Relaxed structures: PdAs2

One point defect at a time was put into PdAs2: As vacancy; Pd-on-As antisite; O interstitial. The perfect cell has 24 atoms. Its lattice was held, and the atoms relaxed.

PdAs2 (Pa-3), relaxed in LDA (Quantum ESPRESSO):
{"group": "Pa-3", "cell": {"a": 5.954}, "sites": [["As", "8c", 0.1175, 0.6175, 0.8825], ["Pd", "4a", 0, 0, 0]]}

A neutral As vacancy in PdAs2 (Pa-3), 24-atom cell, relaxed in LDA (Quantum ESPRESSO):
{"group": "R3", "cell": {"a": 8.42, "c": 20.624}, "sites": [["As", "3a", 0, 0, 0.2875], ["As", "3a", 0, 0, 0.6922], ["As", "3a", 0, 0, 0.8107], ["As", "9b", 0.0067, 0.7505, 0.5641], ["As", "9b", 0.0104, 0.7569, 0.0663], ["As", "9b", 0.0893, 0.4111, 0.6041], ["As", "9b", 0.0905, 0.4158, 0.103], ["Pd", "3a", 0, 0, 0.0012], ["Pd", "3a", 0, 0, 0.5014], ["Pd", "9b", 0.0035, 0.4985, 0.501], ["Pd", "9b", 0.0037, 0.5037, 0.0001]]}

A neutral Pd-on-As antisite in PdAs2 (Pa-3), 24-atom cell, relaxed in LDA (Quantum ESPRESSO):
{"group": "R3", "cell": {"a": 8.42, "c": 20.624}, "sites": [["As", "3a", 0, 0, 0.2915], ["As", "3a", 0, 0, 0.6895], ["As", "3a", 0, 0, 0.8066], ["As", "9b", 0.0092, 0.752, 0.5649], ["As", "9b", 0.0114, 0.7555, 0.0683], ["As", "9b", 0.09, 0.4181, 0.1037], ["As", "9b", 0.0924, 0.4149, 0.6055], ["Pd", "3a", 0, 0, 0.0044], ["Pd", "3a", 0, 0, 0.1742], ["Pd", "3a", 0, 0, 0.502], ["Pd", "9b", 0.0037, 0.5027, 0.9999], ["Pd", "9b", 0.0162, 0.5049, 0.5016]]}

A neutral O interstitial in PdAs2 (Pa-3), 24-atom cell, relaxed in LDA (Quantum ESPRESSO):
25
Lattice="5.9536 0 5.9536 0 5.9536 5.9536 0 -5.9536 5.9536" pbc="T T T"
Pd 0.012 0.018 0.031
As 0.69 -0.691 2.309
Pd 0.08 -2.942 3.042
Pd 2.96 -0.015 3.016
As 0.725 -2.242 5.309
As 2.295 0.754 5.286
As 0.726 3.716 5.254
Pd 0.029 0.036 5.991
Pd 2.974 3.034 6.027
As 3.68 -0.683 6.678
As 1.982 -3.897 8.006
As 0.745 -0.669 8.263
As 2.286 2.304 8.255
O 3.368 -3.117 8.776
Pd 2.999 0.075 8.967
As 5.28 0.762 9.678
As 3.702 3.722 9.673
As 3.926 -1.942 9.963
As 2.284 0.716 11.229
Pd 2.981 2.985 11.886
As 5.231 -3.661 12.627
As 5.296 2.318 12.627
As 3.704 -0.645 12.678
Pd 5.938 -2.927 14.908
As 5.276 0.715 15.619
